Relaxed structures: HfTi3O8

In HfTi3O8, every Ti atom was replaced by Ge or Nb. Each began in the structure of HfTi3O8, and the atoms and the lattice relaxed within its symmetry.

HfGe3O8 (Immm), relaxed in r2SCAN:
{"group": "Immm", "cell": {"a": 5.949, "b": 6.331, "c": 6.485}, "sites": [["Ge", "2c", 0, 0, 0.5], ["Ge", "4e", 0.2447, 0.5, 0.5], ["Hf", "2d", 0, 0.5, 0], ["O", "4i", 0, 0, 0.1884], ["O", "4j", 0, 0.5, 0.3143], ["O", "8n", 0.2308, 0.2009, 0.5]]}

HfNb3O8 (Immm), relaxed in PBEsol:
{"group": "Immm", "cell": {"a": 6.054, "b": 6.82, "c": 6.914}, "sites": [["Hf", "2d", 0, 0.5, 0], ["Nb", "2c", 0, 0, 0.5], ["Nb", "4e", 0.2404, 0, 0], ["O", "4i", 0, 0, 0.2098], ["O", "4j", 0, 0.5, 0.3018], ["O", "8n", 0.2418, 0.2043, 0.5]]}

HfNb3O8 (Immm), held on the lattice of HfTi3O8, relaxed in r2SCAN:
{"group": "Immm", "cell": {"a": 6.051, "b": 6.56, "c": 6.613}, "sites": [["Hf", "2d", 0, 0.5, 0], ["Nb", "2c", 0, 0, 0.5], ["Nb", "4e", 0.238, 0, 0], ["O", "4i", 0, 0, 0.2096], ["O", "4j", 0, 0.5, 0.3043], ["O", "8n", 0.2433, 0.2021, 0.5]]}

HfNb3O8 (Immm), held on the lattice of HfTi3O8, relaxed in PBEsol:
{"group": "Immm", "cell": {"a": 6.024, "b": 6.553, "c": 6.601}, "sites": [["Hf", "2d", 0, 0.5, 0], ["Nb", "2c", 0, 0, 0.5], ["Nb", "4e", 0.2404, 0, 0], ["O", "4i", 0, 0, 0.2072], ["O", "4j", 0, 0.5, 0.3044], ["O", "8n", 0.2426, 0.2024, 0.5]]}
